Relaxed structures: Ga3PO7

One point defect at a time was put into Ga3PO7: O vacancy (3-fold site); O interstitial; P interstitial. The perfect cell has 33 atoms. Its lattice was held, and the atoms relaxed.

A neutral O vacancy (3-fold site) in Ga3PO7 (R3m), 33-atom cell, relaxed in r2SCAN:
32
Lattice="0 0 6.7393 -3.9518 6.8447 0 -3.9518 -6.8447 0" pbc="T T T"
O -6.551 -0.803 0.298
O -1.184 -0.787 0.287
O -3.847 -5.45 0.395
O -4.053 2.254 0.755
O -5.471 -3.242 1.034
O -2.547 -3.181 1
O -3.884 -0.58 0.953
Ga -5.427 -1.478 1.623
Ga -2.345 -1.432 1.677
Ga -4.009 -4.255 1.861
P -4.249 2.27 2.315
O -5.587 1.556 2.66
O -4.286 3.741 2.683
O -3.894 -2.226 2.918
O -3.139 1.471 2.938
O -6.419 -1.045 3.149
O -1.468 -0.689 3.162
Ga -1.421 1.204 3.685
Ga -4.065 5.105 3.954
Ga -5.891 0.417 4.149
P -3.936 -2.165 4.472
O -4.236 -0.676 4.825
O -5.081 -3.048 4.909
O -2.589 -2.621 4.982
O -7.715 0.023 5.063
O -2.318 1.442 5.506
O -5.341 1.484 5.524
O -3.919 3.999 5.489
Ga -5.503 3.217 6.231
Ga -2.36 3.191 6.178
Ga -3.81 0.606 6.264
P -7.813 -0.04 6.657

A neutral O vacancy (3-fold site) in Ga3PO7 (R3m), 33-atom cell, relaxed in PBEsol:
32
Lattice="0 0 6.7549 -3.9578 6.8551 0 -3.9578 -6.8551 0" pbc="T T T"
O -6.553 -0.819 0.279
O -1.191 -0.794 0.276
O -3.842 -5.458 0.398
O -4.06 2.262 0.757
O -5.482 -3.252 1.043
O -2.553 -3.184 0.996
O -3.888 -0.576 0.969
Ga -5.436 -1.482 1.625
Ga -2.342 -1.436 1.682
Ga -4.006 -4.262 1.871
P -4.268 2.285 2.325
O -5.624 1.58 2.668
O -4.302 3.771 2.672
O -3.897 -2.24 2.917
O -3.166 1.478 2.969
O -6.428 -1.044 3.155
O -1.473 -0.68 3.169
Ga -1.427 1.218 3.699
Ga -4.076 5.12 3.967
Ga -5.894 0.419 4.157
P -3.938 -2.179 4.481
O -4.246 -0.685 4.839
O -5.08 -3.084 4.908
O -2.576 -2.624 4.984
O -7.731 0.032 5.064
O -2.315 1.439 5.533
O -5.346 1.478 5.546
O -3.923 4.004 5.499
Ga -5.506 3.219 6.247
Ga -2.363 3.196 6.196
Ga -3.812 0.601 6.284
P -7.822 -0.043 6.67

A neutral O interstitial in Ga3PO7 (R3m), 33-atom cell, relaxed in r2SCAN:
34
Lattice="0 0 6.7393 -3.9518 6.8447 0 -3.9518 -6.8447 0" pbc="T T T"
O -3.974 -5.3 0.254
O -6.593 -0.612 0.319
O -1.21 -0.675 0.469
O -3.872 2.251 0.677
O -3.918 -0.677 0.885
O -5.509 -3.093 0.975
O -2.392 -3.188 1.075
Ga -3.997 -3.983 1.579
Ga -2.401 -1.409 1.707
Ga -5.509 -1.332 1.65
P -3.932 2.08 2.23
O -5.149 1.199 2.486
O -2.677 1.31 2.588
O -4.016 3.456 2.841
O -3.959 -2.247 2.926
O -4.235 -5.114 3.027
O -6.515 -0.949 3.163
O -1.514 -0.987 3.267
O -3.188 -4.677 3.926
Ga -1.581 0.741 3.993
Ga -3.976 4.961 3.951
Ga -6.051 0.652 4.052
P -4.064 -2.146 4.492
O -4.331 -0.631 4.749
O -5.267 -2.984 4.873
O -0.042 -0.045 5.107
O -2.777 -2.468 5.217
O -2.459 1.392 5.478
O -5.391 1.497 5.574
O -3.988 4.03 5.555
Ga -3.941 0.542 6.247
Ga -5.58 3.236 6.168
Ga -2.449 3.155 6.191
P -3.95 -6.789 6.679

A neutral O interstitial in Ga3PO7 (R3m), 33-atom cell, relaxed in PBEsol:
34
Lattice="0 0 6.7549 -3.9578 6.8551 0 -3.9578 -6.8551 0" pbc="T T T"
O -3.986 -5.297 0.246
O -6.599 -0.612 0.314
O -1.222 -0.677 0.461
O -3.887 2.261 0.672
O -3.923 -0.684 0.886
O -5.528 -3.093 0.983
O -2.392 -3.198 1.088
Ga -4.011 -3.984 1.584
Ga -2.404 -1.411 1.713
Ga -5.519 -1.325 1.659
P -3.936 2.079 2.235
O -5.149 1.178 2.486
O -2.66 1.313 2.569
O -3.965 -2.252 2.925
O -4.03 3.455 2.858
O -4.235 -5.111 3.045
O -6.529 -0.95 3.173
O -1.52 -0.989 3.279
O -3.184 -4.675 3.932
Ga -1.587 0.747 4.002
Ga -3.984 4.968 3.966
Ga -6.061 0.653 4.065
P -4.066 -2.155 4.503
O -4.335 -0.63 4.755
O -5.278 -2.999 4.873
O -0.041 -0.041 5.111
O -2.771 -2.467 5.234
O -2.463 1.396 5.493
O -5.404 1.49 5.597
O -3.995 4.041 5.576
Ga -5.586 3.234 6.191
Ga -2.452 3.162 6.207
Ga -3.945 0.537 6.262
P -3.959 -6.795 6.694
